Monoclinic Zn3WN4 from first principles

Zn3WN4 was built from Zn3WN4 (Pmn21) by rearranging the Zn and W atoms into a pattern of space group P21.

Structure relaxed by PBEsol in the program VASP. Also run on that structure: the hybrid HSE06@PBE (GPAW). Relaxed separately: the machine-learned potential MACE-MPA-0.

Computing times, on virtual CPUs of a shared server
Method | k-points | One run
PBEsol (VASP) | 4×4×5 | not given
GLLB-SC (GPAW) | 4×4×5 | 3.4 min on 6 CPUs
HSE06@PBE (GPAW) | 2×2×3 | 4.2 min on 4 CPUs
MACE-MPA-0 | n/a | under 1 s on 1 CPU
One run is the wall time to compute the 16-atom cell from scratch, at fixed geometry with those k-points, plus any analysis of its bands, orbitals and charges, which differs between methods.

The HSE06@PBE k-mesh misses a band edge, which was reached by a step of 0.13 eV along the PBEsol bands. Spin-orbit coupling is left out of the properties listed below, though the crystal holds W. In PBEsol, the valence edge lies off the points of symmetry and was only roughly located, which at times puts the hole mass 10% or more off.

Monoclinic, P21 (No. 4), with a = 5.587 Å, b = 5.401 Å, c = 6.592 Å, β = 91.0°
N 2a (0.110, 0.620, 0.123), 2a (0.416, 0.083, 0.110), 2a (0.077, 0.612, 0.628), 2a (0.434, 0.118, 0.642)
Zn 2a (0.079, 0.256, 0.608), 2a (0.608, 0.245, 0.391), 2a (0.063, 0.245, 0.135)
W 2a (0.421, 0.726, 0.120)

Zn has 4 N at 1.90 to 2.30 Å; W has 4 N at 1.83 to 1.94 Å.

Property | Method and value
Band gap (eV) | PBEsol gives 0.64, HSE06@PBE gives 1.90
Formation energy (eV/atom) | PBEsol gives −0.180, MACE-MPA-0 gives −0.156
Volume per atom (Å³) | PBEsol gives 12.43, MACE-MPA-0 gives 12.95
Bulk modulus (GPa) | MACE-MPA-0 gives 96
Harmonic-mean hole mass (m_e) | PBEsol gives 0.96

In PBEsol the gap is nearly direct; the conduction edge is mainly W d and N p.

A sample of this composition has been made, with a cell that fits Pmn21 (Rom et al., 2024).

At 0 K, MACE-MPA-0 finds no imaginary vibration in a supercell of 32 atoms. In PBEsol another ordering, of space group Pmn21, lies 163 meV/atom lower.